Relaxed structures: NiAl

In NiAl, every Ni atom was replaced by Ti, Co or Ta. Each began in the structure of NiAl, and the atoms and the lattice relaxed within its symmetry.

NiAl (Pm-3m), relaxed in WC (Quantum ESPRESSO):
{"group": "Pm-3m", "cell": {"a": 2.866}, "sites": [["Al", "1a", 0, 0, 0], ["Ni", "1b", 0.5, 0.5, 0.5]]}

TiAl (Pm-3m), unstable to distortion according to a learned potential, relaxed in WC (Quantum ESPRESSO):
{"group": "Pm-3m", "cell": {"a": 3.162}, "sites": [["Al", "1a", 0, 0, 0], ["Ti", "1b", 0.5, 0.5, 0.5]]}

TaAl (Pm-3m), unstable to distortion according to a learned potential, relaxed in PBEsol (our DFT code):
{"group": "Pm-3m", "cell": {"a": 3.196}, "sites": [["Al", "1a", 0, 0, 0], ["Ta", "1b", 0.5, 0.5, 0.5]]}

TaAl (Pm-3m), unstable to distortion according to a learned potential, relaxed in WC (Quantum ESPRESSO):
{"group": "Pm-3m", "cell": {"a": 3.205}, "sites": [["Al", "1a", 0, 0, 0], ["Ta", "1b", 0.5, 0.5, 0.5]]}

TaAl (Pm-3m), unstable to distortion according to a learned potential, relaxed in r2SCAN+rVV10 (VASP):
{"group": "Pm-3m", "cell": {"a": 3.203}, "sites": [["Al", "1a", 0, 0, 0], ["Ta", "1b", 0.5, 0.5, 0.5]]}
